Computed properties of Zr4Sc2GaTe2 (Amm2)

Zr4Sc2GaTe2 was derived from Sc6FeTe2 (P-62m) by replacing Fe by Ga, then replacing 66.7% of the Sc by Zr in an ordered pattern.

VASP relaxed the cell in r2SCAN, with PBE PAW potentials (Sc_sv, Ga_d, Zr_sv, Te), a 450 eV cutoff, Gaussian smearing of 0.1 eV. That geometry also served for PBE (GPAW). A copy was also relaxed with PBEsol (VASP) and the machine-learned potential PET-OMat-S.

Computing times, on virtual CPUs of a shared server
Method | k-points | One run
r2SCAN (VASP) | 5×5×9 | not given
r2SCAN (GPAW) | 5×5×9 | 7.2 min on 8 CPUs
PBEsol (VASP) | 5×5×9 | not given
PBE (GPAW) | 5×5×9 | 4.2 min on 4 CPUs
SCAN (VASP) | 5×5×9 | not given
PET-OMat-S | n/a | under 1 s on 1 CPU
One run is the wall time to compute the 9-atom cell from scratch, at fixed geometry with those k-points, plus any analysis of its bands, orbitals and charges, which differs between methods.

The density of states is a broadened average over interpolated bands, and can be 20% or more from the value at the Fermi level itself.

Method | Formation energy (eV/atom) | Volume per atom (Å³) | Bulk modulus (GPa) | Density of states within 0.4 eV of E_F (states/eV per atom)
r2SCAN | −0.758 | 21.76 | n/a | 0.45
PBEsol | −0.726 | 21.05 | n/a | 0.51
PET-OMat-S | −0.631 | 21.91 | 96 | n/a
PBE | n/a | n/a | n/a | 0.53

It has no band gap in r2SCAN, and the states at the Fermi level are mainly Zr d and Sc d.

At 0 K, PET-OMat-S finds no imaginary vibration in a supercell of 18 atoms. Its r2SCAN energy of mixing from Sc6GaTe2 and Zr6GaTe2 in the P-62m structure is −18 meV/atom.

The crystal is orthorhombic (Amm2). Its primitive cell in fractional coordinates:
a, b, c = 7.634, 7.606, 3.899 Å; α, β, γ = 90°, 90°, 120.13°
Zr 0.2444 0 0.5
Zr 0.5876 0 0
Zr 0.4058 0.3989 0
Zr 0.0069 0.6011 0
Sc 0.7552 0.7581 0.5
Sc 0.9971 0.2419 0.5
Ga 0.9981 0 0
Te 0.3334 0.6618 0.5
Te 0.6716 0.3382 0.5